Relaxed structures: MgZrGa2

One point defect at a time was put into MgZrGa2: Mg-on-Ga antisite; N interstitial. The perfect cell has 32 atoms. Its lattice was held, and the atoms relaxed.

A neutral Mg-on-Ga antisite in MgZrGa2 (P4/mmm), 32-atom cell, relaxed in r2SCAN:
{"group": "Immm", "cell": {"a": 8.443, "b": 8.443, "c": 16.002}, "sites": [["Ga", "2b", 0, 0.5, 0.5], ["Ga", "2c", 0, 0, 0.5], ["Ga", "2d", 0, 0.5, 0], ["Ga", "4i", 0, 0, 0.2495], ["Ga", "4j", 0, 0.5, 0.2507], ["Ga", "8k", 0.25, 0.25, 0.25], ["Ga", "8n", 0.2455, 0.246, 0], ["Mg", "2a", 0, 0, 0], ["Mg", "8m", 0.248, 0, 0.3759], ["Mg", "8m", 0.2496, 0.5, 0.3729], ["Zr", "8l", 0, 0.2497, 0.3753], ["Zr", "8l", 0, 0.2567, 0.1279]]}

A neutral Mg-on-Ga antisite in MgZrGa2 (P4/mmm), 32-atom cell, relaxed in PBEsol:
{"group": "Immm", "cell": {"a": 8.394, "b": 8.394, "c": 15.886}, "sites": [["Ga", "2b", 0, 0.5, 0.5], ["Ga", "2c", 0, 0, 0.5], ["Ga", "2d", 0, 0.5, 0], ["Ga", "4i", 0, 0, 0.2495], ["Ga", "4j", 0, 0.5, 0.2508], ["Ga", "8k", 0.25, 0.25, 0.25], ["Ga", "8n", 0.2459, 0.2468, 0], ["Mg", "2a", 0, 0, 0], ["Mg", "8m", 0.2481, 0, 0.3758], ["Mg", "8m", 0.2497, 0.5, 0.373], ["Zr", "8l", 0, 0.2497, 0.3753], ["Zr", "8l", 0, 0.2568, 0.1279]]}

A neutral Mg-on-Ga antisite in MgZrGa2 (P4/mmm), 32-atom cell, relaxed in r2SCAN+SOC:
{"group": "Immm", "cell": {"a": 8.443, "b": 8.443, "c": 16.003}, "sites": [["Ga", "2b", 0, 0.5, 0.5], ["Ga", "2c", 0, 0, 0.5], ["Ga", "2d", 0, 0.5, 0], ["Ga", "4i", 0, 0, 0.2495], ["Ga", "4j", 0, 0.5, 0.2507], ["Ga", "8k", 0.25, 0.25, 0.25], ["Ga", "8n", 0.2455, 0.246, 0], ["Mg", "2a", 0, 0, 0], ["Mg", "8m", 0.2481, 0, 0.3759], ["Mg", "8m", 0.2496, 0.5, 0.3729], ["Zr", "8l", 0, 0.2497, 0.3753], ["Zr", "8l", 0, 0.2567, 0.1279]]}

A neutral N interstitial in MgZrGa2 (P4/mmm), 32-atom cell, relaxed in r2SCAN:
{"group": "Immm", "cell": {"a": 8.443, "b": 8.443, "c": 16.002}, "sites": [["Ga", "4i", 0, 0, 0.1249], ["Ga", "4i", 0, 0, 0.3737], ["Ga", "4j", 0, 0.5, 0.1315], ["Ga", "4j", 0, 0.5, 0.3743], ["Ga", "16o", 0.2481, 0.2506, 0.3743], ["Mg", "4e", 0.2454, 0.5, 0.5], ["Mg", "4f", 0.2495, 0, 0.5], ["Mg", "8m", 0.2465, 0, 0.2493], ["N", "2d", 0, 0.5, 0], ["Zr", "4g", 0, 0.2418, 0], ["Zr", "4h", 0, 0.2475, 0.5], ["Zr", "8l", 0, 0.2509, 0.2489]]}

A neutral N interstitial in MgZrGa2 (P4/mmm), 32-atom cell, relaxed in PBEsol:
{"group": "Immm", "cell": {"a": 8.394, "b": 8.394, "c": 15.886}, "sites": [["Ga", "4i", 0, 0, 0.125], ["Ga", "4i", 0, 0, 0.3737], ["Ga", "4j", 0, 0.5, 0.132], ["Ga", "4j", 0, 0.5, 0.3745], ["Ga", "16o", 0.2483, 0.2505, 0.3743], ["Mg", "4e", 0.2462, 0.5, 0.5], ["Mg", "4f", 0.2482, 0, 0.5], ["Mg", "8m", 0.2464, 0, 0.249], ["N", "2d", 0, 0.5, 0], ["Zr", "4g", 0, 0.243, 0], ["Zr", "4h", 0, 0.2479, 0.5], ["Zr", "8l", 0, 0.2509, 0.2492]]}

A neutral N interstitial in MgZrGa2 (P4/mmm), 32-atom cell, relaxed in r2SCAN+SOC:
{"group": "Immm", "cell": {"a": 8.443, "b": 8.443, "c": 16.003}, "sites": [["Ga", "4i", 0, 0, 0.1249], ["Ga", "4i", 0, 0, 0.3737], ["Ga", "4j", 0, 0.5, 0.1315], ["Ga", "4j", 0, 0.5, 0.3743], ["Ga", "16o", 0.2481, 0.2506, 0.3743], ["Mg", "4e", 0.2454, 0.5, 0.5], ["Mg", "4f", 0.2495, 0, 0.5], ["Mg", "8m", 0.2466, 0, 0.2493], ["N", "2d", 0, 0.5, 0], ["Zr", "4g", 0, 0.2419, 0], ["Zr", "4h", 0, 0.2475, 0.5], ["Zr", "8l", 0, 0.2509, 0.2489]]}
